Relaxed structures: SnSe2

Biaxial strain was applied to a sheet of SnSe2 in its plane. Positive strain is tensile. Only the atoms relaxed in the strained cells.

A sheet of SnSe2, relaxed in PBEsol (GPAW):
3
Lattice="3.7982 0 0 -1.8991 3.2893 0 0 0 16.184" pbc="T T F"
Se 1.899 1.096 6.505
Sn 0 0 8.092
Se 0 2.193 9.679

A sheet of SnSe2, +1.5% biaxial strain in its plane, relaxed in PBEsol (GPAW):
3
Lattice="3.8552 0 0 -1.9276 3.3387 0 0 0 16.184" pbc="T T F"
Se 1.928 1.113 6.525
Sn 0 0 8.092
Se 0 2.226 9.659

A sheet of SnSe2, +3% biaxial strain in its plane, relaxed in PBEsol (GPAW):
3
Lattice="3.9121 0 0 -1.9561 3.388 0 0 0 16.184" pbc="T T F"
Se 1.956 1.129 6.544
Sn 0 0 8.092
Se 0 2.259 9.64

A sheet of SnSe2, +6% biaxial strain in its plane, relaxed in PBEsol (GPAW):
3
Lattice="4.0261 0 0 -2.013 3.4867 0 0 0 16.184" pbc="T T F"
Se 2.013 1.162 6.586
Sn 0 0 8.092
Se 0 2.324 9.598
